Relaxed structures: Ge3Si5

One point defect at a time was put into Ge3Si5: Si vacancy (next to 4 Ge); Si vacancy (next to 2 Ge and 2 Si); Ge vacancy (site 1 of 2). The perfect cell has 32 atoms. Its lattice was held, and the atoms relaxed.

Ge3Si5 (Amm2), relaxed in r2SCAN (VASP):
{"group": "Amm2", "cell": {"a": 3.904, "b": 7.803, "c": 11.022}, "sites": [["Ge", "2a", 0, 0, 0.2501], ["Ge", "4e", 0.5, 0.25, 0.0001], ["Si", "2a", 0, 0, 0.7499], ["Si", "2b", 0.5, 0, 0.3751], ["Si", "2b", 0.5, 0, 0.8723], ["Si", "4d", 0, 0.2473, 0.6262]]}

A neutral Si vacancy (next to 4 Ge) in Ge3Si5 (Amm2), 32-atom cell, relaxed in r2SCAN (VASP):
{"group": "Cmm2", "cell": {"a": 7.809, "b": 15.605, "c": 11.022}, "sites": [["Ge", "4c", 0.25, 0.25, 0.2529], ["Ge", "4d", 0.2409, 0.5, 0.7375], ["Ge", "4e", 0, 0.1236, 0.9972], ["Ge", "4e", 0, 0.1264, 0.4986], ["Ge", "4e", 0, 0.3748, 0.9996], ["Ge", "4e", 0, 0.3856, 0.5115], ["Si", "2a", 0, 0, 0.1273], ["Si", "2a", 0, 0, 0.6233], ["Si", "2b", 0, 0.5, 0.1278], ["Si", "4c", 0.25, 0.25, 0.7503], ["Si", "4d", 0.2497, 0, 0.2503], ["Si", "4e", 0, 0.2486, 0.126], ["Si", "4e", 0, 0.253, 0.6286], ["Si", "8f", 0.2457, 0.3781, 0.378], ["Si", "8f", 0.2483, 0.3756, 0.8699]]}

A neutral Si vacancy (next to 4 Ge) in Ge3Si5 (Amm2), 32-atom cell, relaxed in PBEsol (GPAW):
{"group": "Cmm2", "cell": {"a": 7.825, "b": 15.635, "c": 11.038}, "sites": [["Ge", "4c", 0.25, 0.25, 0.254], ["Ge", "4d", 0.226, 0.5, 0.7295], ["Ge", "4e", 0, 0.1224, 0.9948], ["Ge", "4e", 0, 0.1258, 0.4989], ["Ge", "4e", 0, 0.3744, 0.9997], ["Ge", "4e", 0, 0.3893, 0.5177], ["Si", "2a", 0, 0, 0.1279], ["Si", "2a", 0, 0, 0.6271], ["Si", "2b", 0, 0.5, 0.1282], ["Si", "4c", 0.25, 0.25, 0.7506], ["Si", "4d", 0.25, 0, 0.2509], ["Si", "4e", 0, 0.2473, 0.1256], ["Si", "4e", 0, 0.253, 0.6288], ["Si", "8f", 0.2436, 0.3787, 0.3797], ["Si", "8f", 0.2466, 0.3768, 0.8679]]}

A neutral Si vacancy (next to 2 Ge and 2 Si) in Ge3Si5 (Amm2), 32-atom cell, relaxed in r2SCAN (VASP):
{"group": "Cmm2", "cell": {"a": 7.809, "b": 15.605, "c": 11.022}, "sites": [["Ge", "4c", 0.25, 0.25, 0.247], ["Ge", "4d", 0.2477, 0, 0.7482], ["Ge", "4e", 0, 0.1268, 0.5012], ["Ge", "4e", 0, 0.1292, 0.997], ["Ge", "4e", 0, 0.3751, 0.4985], ["Ge", "4e", 0, 0.3917, 0.0063], ["Si", "2a", 0, 0, 0.1188], ["Si", "2a", 0, 0, 0.622], ["Si", "2b", 0, 0.5, 0.6242], ["Si", "4c", 0.25, 0.25, 0.7529], ["Si", "4d", 0.2275, 0, 0.2535], ["Si", "4e", 0, 0.2507, 0.6307], ["Si", "4e", 0, 0.2577, 0.1226], ["Si", "8f", 0.2463, 0.375, 0.8757], ["Si", "8f", 0.2475, 0.1242, 0.372]]}

A neutral Si vacancy (next to 2 Ge and 2 Si) in Ge3Si5 (Amm2), 32-atom cell, relaxed in PBEsol (GPAW):
{"group": "Cmm2", "cell": {"a": 7.825, "b": 15.635, "c": 11.038}, "sites": [["Ge", "4c", 0.25, 0.25, 0.2485], ["Ge", "4d", 0.2487, 0, 0.75], ["Ge", "4e", 0, 0.1245, 0.4973], ["Ge", "4e", 0, 0.1277, 0.9976], ["Ge", "4e", 0, 0.3745, 0.4991], ["Ge", "4e", 0, 0.3936, 0.0149], ["Si", "2a", 0, 0, 0.1249], ["Si", "2a", 0, 0, 0.6232], ["Si", "2b", 0, 0.5, 0.6246], ["Si", "4c", 0.25, 0.25, 0.7539], ["Si", "4d", 0.2468, 0.5, 0.2399], ["Si", "4e", 0, 0.2487, 0.63], ["Si", "4e", 0, 0.2562, 0.1234], ["Si", "8f", 0.2435, 0.3751, 0.8785], ["Si", "8f", 0.2492, 0.3784, 0.369]]}

A neutral Ge vacancy (site 1 of 2) in Ge3Si5 (Amm2), 32-atom cell, relaxed in r2SCAN (VASP):
{"group": "Cmm2", "cell": {"a": 7.809, "b": 15.605, "c": 11.022}, "sites": [["Ge", "2b", 0, 0.5, 0.7508], ["Ge", "4e", 0, 0.2526, 0.2505], ["Ge", "8f", 0.2437, 0.1236, 0.9941], ["Ge", "8f", 0.246, 0.1214, 0.5055], ["Si", "2a", 0, 0, 0.2492], ["Si", "2b", 0, 0.5, 0.2492], ["Si", "4c", 0.25, 0.25, 0.1221], ["Si", "4c", 0.25, 0.25, 0.626], ["Si", "4d", 0.2308, 0, 0.6444], ["Si", "4d", 0.2491, 0, 0.1259], ["Si", "4e", 0, 0.1186, 0.8571], ["Si", "4e", 0, 0.1236, 0.3738], ["Si", "4e", 0, 0.2491, 0.7478], ["Si", "4e", 0, 0.3727, 0.8749], ["Si", "4e", 0, 0.3794, 0.3788]]}

A neutral Ge vacancy (site 1 of 2) in Ge3Si5 (Amm2), 32-atom cell, relaxed in PBEsol (GPAW):
{"group": "Cmm2", "cell": {"a": 7.825, "b": 15.635, "c": 11.038}, "sites": [["Ge", "2b", 0, 0.5, 0.747], ["Ge", "4e", 0, 0.254, 0.2503], ["Ge", "8f", 0.2409, 0.1229, 0.9916], ["Ge", "8f", 0.2444, 0.1199, 0.5077], ["Si", "2a", 0, 0, 0.2489], ["Si", "2b", 0, 0.5, 0.2491], ["Si", "4c", 0.25, 0.25, 0.1205], ["Si", "4c", 0.25, 0.25, 0.6268], ["Si", "4d", 0.2141, 0, 0.6539], ["Si", "4d", 0.2493, 0, 0.1257], ["Si", "4e", 0, 0.1105, 0.8489], ["Si", "4e", 0, 0.1239, 0.3737], ["Si", "4e", 0, 0.2472, 0.7485], ["Si", "4e", 0, 0.3724, 0.8745], ["Si", "4e", 0, 0.3808, 0.3813]]}
